Cubic PtGaSi from first principles

The starting structure is a calculated one from the Alexandria database (agm001235519).

The geometry is from r2SCAN (our DFT code, 500 eV cutoff) under symmetry constraints. Values from PBEsol (our DFT code) follow a separate relaxation.

Computing times, on virtual CPUs of a shared AMD EPYC server
Method | k-points | One run
r2SCAN (our DFT code) | 11×11×11 | 23 s on 1 CPU
PBEsol (our DFT code) | 11×11×11 | 19 s on 1 CPU
r2SCAN+rVV10 (our DFT code) | 11×11×11 | 16 s on 1 CPU
HSE06 (our DFT code) | 9×9×9 | 41 s on 2 CPUs
RPA@r2SCAN (VASP) | n/a | not given
One run is the wall time to compute the 3-atom cell from scratch, at fixed geometry with those k-points, plus any analysis of its bands, orbitals and charges, which differs between methods. The RPA's time for a cell covers about twenty starts of its program, on the primitive cell and several k-meshes, which count as one run.

The plasma energy is the unscreened one, from the bands' slopes on the Fermi surface, which was sampled on a fine grid of its own, and not on the k-mesh. It is not the plasmon's energy, which is shifted by transitions between bands. Among metals that have been measured, Drude fits to optical data mostly come within 10% of such values for simple and noble metals. They are up to about 40% lower for transition metals and their compounds, and lower still for strongly correlated ones. Spin-orbit coupling can matter with Pt: in tests on metals with 5d elements, it lowered the plasma energy by 5% typically and 17% at most. The resistivity is only the part that phonons cause in a perfect, ordered crystal, by the Boltzmann equation with harmonic phonons and no thermal expansion. ABINIT's is scaled to our DFT code's PBEsol plasma energy. In tests, half of 74 compounds measured 1.1 to 2 times r2SCAN's value, or 1.2 to 2.1 times PBEsol's, in part from their defects. A quarter measured more, carbides often several times as much, and a few about a third less than was computed. Spin-orbit coupling is left out, and can matter with Pt: in tests with Ta, W, Re, Ir and Pt, leaving it out put the resistivity 4 to 36% low.

The crystal is cubic (F-43m). Its primitive cell in extended XYZ format, in Å:
3
Lattice="0 2.9232 2.9232 2.9232 0 2.9232 2.9232 2.9232 0" pbc="T T T"
Si 1.462 1.462 1.462
Ga 4.385 4.385 4.385
Pt 0 0 0

Property | Method and value
Formation energy (eV/atom) | r2SCAN gives −0.545, PBEsol gives −0.554
Volume per atom (Å³) | r2SCAN gives 16.65, PBEsol gives 16.56
Resistivity from phonons at 300 K (mean over directions), in μΩ cm | r2SCAN gives 16.1, PBEsol gives 14.5
Drude plasma energy (mean over directions), in eV | r2SCAN gives 7.28, PBEsol gives 7.10

It has no band gap in r2SCAN, and the states at the Fermi level are mainly Si p and Ga p. It has none in HSE06 either. In ABINIT, PBEsol gives a resistivity from phonons at 300 K (mean over directions) of 12.9 μΩ cm (while in our DFT code it gives 14.5 μΩ cm).

At 0 K, r2SCAN finds no imaginary vibration in a supercell of 192 atoms. The RPA's numerical error is about 5 meV per atom in a crystal with a clear gap and 15 in one without, or at times three times that, so it doesn't resolve smaller differences. In RPA@r2SCAN (VASP), at the r2SCAN geometry, this crystal's formation energy from the elements is −0.476 eV/atom.